Relaxed structures: CdGeAs2

In CdGeAs2, one Ge atom in 8 was replaced by Na or W. All runs used one cell of 32 atoms, in which the atoms and the lattice relaxed.

Na substituting for Ge in CdGeAs2 (I-42d), 1 in 8, relaxed in r2SCAN (VASP):
{"group": "I-4", "cell": {"a": 8.437, "c": 23.228}, "sites": [["As", "8g", 0.0076, 0.2529, 0.806], ["As", "8g", 0.0147, 0.7641, 0.0623], ["As", "8g", 0.0166, 0.7456, 0.5724], ["As", "8g", 0.0188, 0.2712, 0.3153], ["Cd", "4e", 0, 0, 0.2605], ["Cd", "4f", 0, 0.5, 0.5024], ["Cd", "8g", 0.2454, 0.7541, 0.8732], ["Ge", "2a", 0, 0, 0], ["Ge", "2c", 0, 0.5, 0.25], ["Ge", "2d", 0, 0.5, 0.75], ["Ge", "8g", 0.2344, 0.2467, 0.8723], ["Na", "2b", 0, 0, 0.5]]}

Na substituting for Ge in CdGeAs2 (I-42d), 1 in 8, relaxed in PBEsol (GPAW):
{"group": "I-4", "cell": {"a": 8.375, "c": 23.221}, "sites": [["As", "8g", 0.0062, 0.2504, 0.8058], ["As", "8g", 0.0126, 0.7436, 0.5723], ["As", "8g", 0.0133, 0.7618, 0.0622], ["As", "8g", 0.0163, 0.2692, 0.3156], ["Cd", "4e", 0, 0, 0.2607], ["Cd", "4f", 0, 0.5, 0.5022], ["Cd", "8g", 0.2441, 0.2444, 0.127], ["Ge", "2a", 0, 0, 0], ["Ge", "2c", 0, 0.5, 0.25], ["Ge", "2d", 0, 0.5, 0.75], ["Ge", "8g", 0.2346, 0.2475, 0.8725], ["Na", "2b", 0, 0, 0.5]]}

W substituting for Ge in CdGeAs2 (I-42d), 1 in 8, spin-polarized, relaxed in r2SCAN (VASP):
{"group": "I-4", "cell": {"a": 8.467, "c": 22.677}, "sites": [["As", "8g", 0.0099, 0.2618, 0.8113], ["As", "8g", 0.013, 0.7646, 0.0624], ["As", "8g", 0.0148, 0.2661, 0.3133], ["As", "8g", 0.0225, 0.7661, 0.5622], ["Cd", "4e", 0, 0, 0.2526], ["Cd", "4f", 0, 0.5, 0.5002], ["Cd", "8g", 0.2463, 0.2498, 0.6238], ["Ge", "2a", 0, 0, 0], ["Ge", "2c", 0, 0.5, 0.25], ["Ge", "2d", 0, 0.5, 0.75], ["Ge", "8g", 0.2454, 0.2458, 0.8734], ["W", "2b", 0, 0, 0.5]]}

W substituting for Ge in CdGeAs2 (I-42d), 1 in 8, spin-polarized, relaxed in PBEsol (GPAW) (doubtful):
{"group": "I-4", "cell": {"a": 8.405, "c": 22.685}, "sites": [["As", "8g", 0.0061, 0.2594, 0.8113], ["As", "8g", 0.0097, 0.7627, 0.0623], ["As", "8g", 0.0134, 0.264, 0.3134], ["As", "8g", 0.0208, 0.7674, 0.5612], ["Cd", "4e", 0, 0, 0.2528], ["Cd", "4f", 0, 0.5, 0.0002], ["Cd", "8g", 0.2452, 0.2486, 0.6238], ["Ge", "2a", 0, 0, 0], ["Ge", "2c", 0, 0.5, 0.25], ["Ge", "2d", 0, 0.5, 0.75], ["Ge", "8g", 0.2442, 0.2455, 0.8736], ["W", "2b", 0, 0, 0.5]]}
